Relaxed structures: Hf3Co2NiSi3

Films of Hf3Co2NiSi3 with (11-20) faces were cut to different thicknesses. Each has the bulk's composition, and bare surfaces. Indices refer to the conventional cell of the ordered crystal (P3m1). The in-plane lattice was held at the bulk's, and all atoms relaxed.

Hf3Co2NiSi3 (P3m1), relaxed in r2SCAN:
{"group": "P3m1", "cell": {"a": 3.936, "c": 10.822}, "sites": [["Co", "1b", "1/3", "2/3", 0.6691], ["Co", "1c", "2/3", "1/3", 0.3294], ["Hf", "1a", 0, 0, 0.2498], ["Hf", "1a", 0, 0, 0.7675], ["Hf", "1c", "2/3", "1/3", 0.5553], ["Ni", "1a", 0, 0, 0.0059], ["Si", "1b", "1/3", "2/3", 0.3973], ["Si", "1b", "1/3", "2/3", 0.9353], ["Si", "1c", "2/3", "1/3", 0.0903]]}

Hf3Co2NiSi3 (P3m1), relaxed in PBEsol:
{"group": "P3m1", "cell": {"a": 3.927, "c": 10.726}, "sites": [["Co", "1b", "1/3", "2/3", 0.6685], ["Co", "1c", "2/3", "1/3", 0.3292], ["Hf", "1a", 0, 0, 0.2496], ["Hf", "1a", 0, 0, 0.7668], ["Hf", "1c", "2/3", "1/3", 0.5568], ["Ni", "1a", 0, 0, 0.0056], ["Si", "1b", "1/3", "2/3", 0.3993], ["Si", "1b", "1/3", "2/3", 0.9334], ["Si", "1c", "2/3", "1/3", 0.0908]]}

Hf3Co2NiSi3 (P3m1), relaxed in r2SCAN+rVV10:
{"group": "P3m1", "cell": {"a": 3.927, "c": 10.785}, "sites": [["Co", "1b", "1/3", "2/3", 0.6691], ["Co", "1c", "2/3", "1/3", 0.3293], ["Hf", "1a", 0, 0, 0.2498], ["Hf", "1a", 0, 0, 0.7674], ["Hf", "1c", "2/3", "1/3", 0.5556], ["Ni", "1a", 0, 0, 0.0058], ["Si", "1b", "1/3", "2/3", 0.3979], ["Si", "1b", "1/3", "2/3", 0.9349], ["Si", "1c", "2/3", "1/3", 0.0902]]}

The (11-20) surface of Hf3Co2NiSi3 (P3m1), 3.9 Å film, relaxed in r2SCAN:
18
Lattice="10.8185 0 0 0 6.8179 0 0 0 14.963" pbc="T T F"
Hf 2.811 3.127 6.076
Hf 4.619 6 6.104
Hf 7.95 3.309 6.421
Co 7.171 5.848 6.561
Ni 0.022 3.279 6.805
Si 6.083 1.181 6.939
Si 9.636 5.272 6.932
Co 3.673 1.185 7.197
Si 1.309 1.479 7.432
Si 1.309 4.888 7.531
Co 3.673 4.594 7.766
Si 9.636 1.863 8.031
Si 6.083 4.59 8.024
Ni 0.022 6.688 8.158
Co 7.171 2.439 8.402
Hf 7.95 6.718 8.542
Hf 4.619 2.591 8.859
Hf 2.811 6.536 8.887

The (11-20) surface of Hf3Co2NiSi3 (P3m1), 3.9 Å film, relaxed in PBEsol:
18
Lattice="10.7256 0 0 0 6.8026 0 0 0 14.963" pbc="T T F"
Hf 2.8 3.131 6.079
Hf 4.585 5.952 6.114
Hf 7.863 3.307 6.399
Co 7.118 5.832 6.568
Ni 0.016 3.282 6.79
Si 6.039 1.177 6.907
Si 9.527 5.267 6.952
Co 3.651 1.168 7.17
Si 1.304 1.495 7.445
Si 1.304 4.896 7.518
Co 3.651 4.569 7.793
Si 9.527 1.866 8.011
Si 6.039 4.578 8.056
Ni 0.016 6.684 8.173
Co 7.118 2.43 8.395
Hf 7.863 6.708 8.564
Hf 4.585 2.551 8.849
Hf 2.8 6.533 8.884

The (11-20) surface of Hf3Co2NiSi3 (P3m1), 3.9 Å film, relaxed in r2SCAN+rVV10:
18
Lattice="10.787 0 0 0 6.8012 0 0 0 14.963" pbc="T T F"
Hf 2.809 3.116 6.07
Hf 4.606 5.981 6.098
Hf 7.924 3.299 6.412
Co 7.154 5.835 6.562
Ni 0.018 3.272 6.799
Si 6.064 1.177 6.939
Si 9.604 5.269 6.924
Co 3.664 1.178 7.198
Si 1.305 1.478 7.436
Si 1.305 4.878 7.527
Co 3.664 4.579 7.765
Si 9.604 1.868 8.039
Si 6.064 4.578 8.024
Ni 0.018 6.673 8.164
Co 7.154 2.435 8.401
Hf 7.924 6.699 8.551
Hf 4.606 2.58 8.865
Hf 2.809 6.517 8.893

The (11-20) surface of Hf3Co2NiSi3 (P3m1), 5.9 Å film, relaxed in r2SCAN:
27
Lattice="10.8185 0 0 0 6.8179 0 0 0 16.926" pbc="T T F"
Hf 8.087 3.35 6.312
Si 0.193 1.139 6.484
Co 4.097 1.108 6.538
Si 6.416 1.084 6.486
Si 9.855 5.685 6.519
Co 7.481 5.787 6.476
Ni 10.632 3.495 6.667
Hf 2.291 2.913 6.846
Hf 4.88 5.474 6.924
Hf 8.185 0.148 8.463
Ni 10.698 0.077 8.463
Hf 2.606 0.269 8.463
Hf 4.925 2.421 8.463
Si 9.828 2.376 8.463
Co 7.475 2.486 8.463
Co 3.102 4.566 8.463
Si 6.895 4.648 8.463
Si 0.697 4.756 8.463
Hf 4.88 5.474 10.002
Hf 2.291 2.913 10.08
Ni 10.632 3.495 10.259
Si 0.193 1.139 10.442
Co 4.097 1.108 10.388
Si 6.416 1.084 10.44
Si 9.855 5.685 10.407
Co 7.481 5.787 10.45
Hf 8.087 3.35 10.614

The (11-20) surface of Hf3Co2NiSi3 (P3m1), 5.9 Å film, relaxed in PBEsol:
27
Lattice="10.7256 0 0 0 6.8026 0 0 0 16.926" pbc="T T F"
Hf 8.013 3.343 6.308
Si 0.142 1.134 6.427
Si 6.365 1.064 6.532
Si 9.766 5.695 6.489
Co 7.418 5.774 6.488
Co 4.064 1.081 6.569
Ni 10.537 3.519 6.634
Hf 2.242 2.854 6.877
Hf 4.842 5.43 6.923
Ni 10.657 0.136 8.463
Hf 2.609 0.246 8.463
Hf 8.163 0.167 8.463
Si 9.779 2.417 8.463
Hf 4.889 2.455 8.463
Co 7.425 2.481 8.463
Co 3.055 4.537 8.463
Si 6.862 4.652 8.463
Si 0.669 4.752 8.463
Hf 2.242 2.854 10.049
Hf 4.842 5.43 10.003
Ni 10.537 3.519 10.292
Co 4.064 1.081 10.357
Si 6.365 1.064 10.394
Si 9.766 5.695 10.437
Co 7.418 5.774 10.438
Si 0.142 1.134 10.499
Hf 8.013 3.343 10.618

The (11-20) surface of Hf3Co2NiSi3 (P3m1), 5.9 Å film, relaxed in r2SCAN+rVV10:
27
Lattice="10.787 0 0 0 6.8012 0 0 0 16.926" pbc="T T F"
Hf 8.064 3.342 6.312
Si 0.194 1.131 6.472
Co 4.079 1.101 6.541
Si 6.394 1.079 6.494
Si 9.831 5.679 6.51
Co 7.458 5.774 6.478
Ni 10.603 3.49 6.66
Hf 2.281 2.905 6.844
Hf 4.864 5.45 6.922
Hf 8.169 0.149 8.463
Ni 10.675 0.089 8.463
Hf 2.599 0.265 8.463
Hf 4.909 2.421 8.463
Si 9.808 2.378 8.463
Co 7.455 2.478 8.463
Co 3.087 4.55 8.463
Si 6.877 4.637 8.463
Si 0.687 4.744 8.463
Hf 4.864 5.45 10.004
Hf 2.281 2.905 10.082
Ni 10.603 3.49 10.266
Co 4.079 1.101 10.385
Si 6.394 1.079 10.432
Si 9.831 5.679 10.416
Co 7.458 5.774 10.448
Si 0.194 1.131 10.454
Hf 8.064 3.342 10.613

The (11-20) surface of Hf3Co2NiSi3 (P3m1), 7.9 Å film, relaxed in r2SCAN:
36
Lattice="10.8185 0 0 0 6.8179 0 0 0 18.889" pbc="T T F"
Si 6.541 1.183 6.303
Hf 8.159 3.346 6.282
Co 7.417 5.726 6.427
Si 9.757 5.499 6.649
Hf 4.88 5.952 6.575
Co 3.242 1.125 6.754
Ni 10.736 3.385 6.818
Hf 2.506 3.563 6.819
Si 0.907 1.308 6.938
Co 7.394 2.334 8.294
Si 6.481 4.48 8.274
Hf 4.873 2.102 8.422
Co 4.027 4.527 8.352
Ni 10.61 6.786 8.441
Si 9.718 2.225 8.482
Hf 7.99 6.787 8.458
Si 0.416 4.596 8.611
Hf 2.53 6.664 8.73
Hf 2.53 3.255 10.159
Si 0.416 1.187 10.278
Hf 7.99 3.378 10.431
Ni 10.61 3.377 10.448
Si 9.718 5.634 10.407
Co 4.027 1.118 10.537
Hf 4.873 5.511 10.467
Si 6.481 1.071 10.615
Co 7.394 5.743 10.595
Si 0.907 4.717 11.951
Hf 2.506 0.154 12.07
Co 3.242 4.534 12.135
Ni 10.736 6.794 12.071
Si 9.757 2.09 12.24
Hf 4.88 2.543 12.313
Co 7.417 2.317 12.462
Si 6.541 4.592 12.585
Hf 8.159 6.755 12.607

The (11-20) surface of Hf3Co2NiSi3 (P3m1), 7.9 Å film, relaxed in PBEsol:
36
Lattice="10.7256 0 0 0 6.8026 0 0 0 18.889" pbc="T T F"
Si 6.467 1.186 6.319
Hf 8.09 3.349 6.271
Co 7.334 5.717 6.426
Hf 4.812 5.937 6.574
Si 9.668 5.494 6.667
Co 3.245 1.128 6.774
Ni 10.644 3.376 6.818
Hf 2.494 3.541 6.823
Si 0.92 1.3 6.966
Co 7.335 2.341 8.286
Si 6.425 4.476 8.268
Hf 4.839 2.091 8.438
Co 3.996 4.504 8.367
Ni 10.508 6.767 8.44
Si 9.63 2.226 8.494
Hf 7.906 6.782 8.461
Si 0.436 4.583 8.627
Hf 2.507 6.629 8.747
Hf 2.507 3.228 10.142
Si 0.436 1.181 10.262
Hf 7.906 3.38 10.428
Ni 10.508 3.366 10.449
Si 9.63 5.627 10.395
Co 3.996 1.103 10.522
Hf 4.839 5.492 10.451
Si 6.425 1.074 10.621
Co 7.335 5.743 10.603
Si 0.92 4.701 11.922
Hf 2.494 0.14 12.066
Co 3.245 4.53 12.114
Ni 10.644 6.777 12.071
Si 9.668 2.092 12.222
Hf 4.812 2.536 12.314
Co 7.334 2.316 12.463
Si 6.467 4.587 12.57
Hf 8.09 6.75 12.618

The (11-20) surface of Hf3Co2NiSi3 (P3m1), 7.9 Å film, relaxed in r2SCAN+rVV10:
36
Lattice="10.787 0 0 0 6.8012 0 0 0 18.889" pbc="T T F"
Si 6.508 1.185 6.311
Hf 8.135 3.341 6.285
Co 7.396 5.718 6.427
Si 9.738 5.493 6.647
Hf 4.865 5.924 6.57
Co 3.246 1.122 6.75
Ni 10.702 3.374 6.817
Hf 2.494 3.551 6.825
Si 0.904 1.292 6.925
Co 7.371 2.33 8.301
Si 6.464 4.473 8.283
Hf 4.856 2.099 8.429
Co 4.009 4.518 8.359
Ni 10.583 6.768 8.444
Si 9.692 2.217 8.485
Hf 7.966 6.772 8.458
Si 0.415 4.582 8.611
Hf 2.525 6.654 8.725
Hf 2.525 3.254 10.163
Si 0.415 1.181 10.278
Hf 7.966 3.371 10.431
Ni 10.583 3.368 10.445
Si 9.692 5.617 10.404
Co 4.009 1.117 10.53
Hf 4.856 5.5 10.46
Si 6.464 1.073 10.606
Co 7.371 5.73 10.588
Si 0.904 4.692 11.964
Hf 2.494 0.15 12.064
Co 3.246 4.523 12.139
Ni 10.702 6.774 12.072
Si 9.738 2.093 12.241
Hf 4.865 2.524 12.319
Co 7.396 2.317 12.462
Si 6.508 4.586 12.578
Hf 8.135 6.742 12.604
